Relaxed structures: GeSb2Se4

In GeSb2Se4, every Se atom was replaced by S or Te. Each began in the structure of GeSb2Se4, and the atoms and the lattice relaxed within its symmetry.

GeSb2S4 (I-4m2), unstable to distortion according to a learned potential, relaxed in PBE (GPAW):
{"group": "I-4m2", "cell": {"a": 5.493, "c": 10.888}, "sites": [["Ge", "2a", 0, 0, 0], ["S", "4e", 0, 0, 0.2487], ["S", "4f", 0, 0.5, 0.0009], ["Sb", "2b", 0, 0, 0.5], ["Sb", "2d", 0, 0.5, 0.75]]}

GeSb2Te4 (I-4m2), unstable to distortion according to a learned potential, relaxed in PBE (GPAW):
{"group": "I-4m2", "cell": {"a": 6.101, "c": 12.108}, "sites": [["Ge", "2a", 0, 0, 0], ["Sb", "2b", 0, 0, 0.5], ["Sb", "2d", 0, 0.5, 0.75], ["Te", "4e", 0, 0, 0.2463], ["Te", "4f", 0, 0.5, 0.0043]]}

GeSb2S4 (I-4m2), held on the lattice of GeSb2Se4, relaxed in PBE (GPAW):
{"group": "I-4m2", "cell": {"a": 5.733, "c": 11.341}, "sites": [["Ge", "2a", 0, 0, 0], ["S", "4e", 0, 0, 0.254], ["S", "4f", 0, 0.5, 0.5077], ["Sb", "2b", 0, 0, 0.5], ["Sb", "2d", 0, 0.5, 0.75]]}
